Crystal record: Mn2FePt4Ni4 (Immm)

Mn2FePt4Ni4 was derived from Fe3Pt4Ni4 (Immm) by replacing 66.7% of the Fe by Mn in an ordered pattern.

How was it computed?
We optimised the atoms and lattice with plane-wave r2SCAN in our DFT code, keeping the symmetry. For comparison we relaxed it with PBEsol (our DFT code) and the machine-learned potential SevenNet-0.

Computing times, on virtual CPUs of a shared AMD EPYC server
Method | k-points | One run
r2SCAN (our DFT code) | 11×11×11 | 3.8 min on 4 CPUs
r2SCAN (VASP) | 11×11×11 | not given
PBEsol (our DFT code) | 11×11×11 | 3.4 min on 4 CPUs
SevenNet-0 | n/a | under 1 s on 1 CPU
One run is the wall time to compute the 11-atom cell from scratch, at fixed geometry with those k-points, plus any analysis of its bands, orbitals and charges, which differs between methods.

r2SCAN tends to overstate a metal's moments. The formation energy's elemental references include antiferromagnetic fcc Mn. Bulk Mn2FePt4Ni4 was computed with parallel spins. At its relaxed geometry under PBEsol, the lower of two antiparallel starts ends within 15 meV per magnetic atom, so the true order is left open. That test may not hold for r2SCAN, which finds much larger moments. The k-mesh alone can make changes of about 3% in the density of states, so its trend here is hardly resolved.

Where are the atoms?
data_Mn2FePt4Ni4
_symmetry_space_group_name_H-M 'Immm'
_symmetry_Int_Tables_number 71
_cell_length_a 2.736
_cell_length_b 3.53
_cell_length_c 30.047
_cell_angle_alpha 90
_cell_angle_beta 90
_cell_angle_gamma 90
loop_
_atom_site_label
_atom_site_fract_x
_atom_site_fract_y
_atom_site_fract_z
Fe1 0 0 0
Mn1 0 0 0.3642
Ni1 0 0 0.0937
Ni2 0 0 0.2691
Pt1 0 0 0.1842
Pt2 0 0 0.4527

What does the calculation predict?
Property | Method and value
Formation energy (eV/atom) | r2SCAN gives −0.289, PBEsol gives −0.138, SevenNet-0 gives −0.132
Spin moment per atom (μB) | r2SCAN gives 1.38, PBEsol gives 1.07
Volume per atom (Å³) | r2SCAN gives 13.19, PBEsol gives 12.65, SevenNet-0 gives 13.26
Bulk modulus (GPa) | SevenNet-0 gives 163

It has no band gap in r2SCAN, and the states at the Fermi level are mainly Ni d and Pt d.

What is known of its stability?
At 0 K, SevenNet-0 finds no imaginary vibration at the zone centre.